Relaxed structures: Pb2InNbO6

In Pb2InNbO6, every In atom was replaced by Al or Ga. Each began in the structure of Pb2InNbO6, and the atoms and the lattice relaxed within its symmetry.

Pb2GaNbO6 (P4/mmm), unstable to distortion according to a learned potential, relaxed in PBEsol (Quantum ESPRESSO):
{"group": "P4/mmm", "cell": {"a": 3.971, "c": 7.935}, "sites": [["Ga", "1c", 0.5, 0.5, 0], ["Nb", "1d", 0.5, 0.5, 0.5], ["O", "2e", 0, 0.5, 0.5], ["O", "2f", 0, 0.5, 0], ["O", "2h", 0.5, 0.5, 0.2523], ["Pb", "2g", 0, 0, 0.2176]]}

Pb2GaNbO6 (P4/mmm), held on the lattice of Pb2InNbO6, relaxed in PBEsol (Quantum ESPRESSO):
{"group": "P4/mmm", "cell": {"a": 4.077, "c": 8.227}, "sites": [["Ga", "1c", 0.5, 0.5, 0], ["Nb", "1d", 0.5, 0.5, 0.5], ["O", "2e", 0, 0.5, 0.5], ["O", "2f", 0, 0.5, 0], ["O", "2h", 0.5, 0.5, 0.2562], ["Pb", "2g", 0, 0, 0.2152]]}
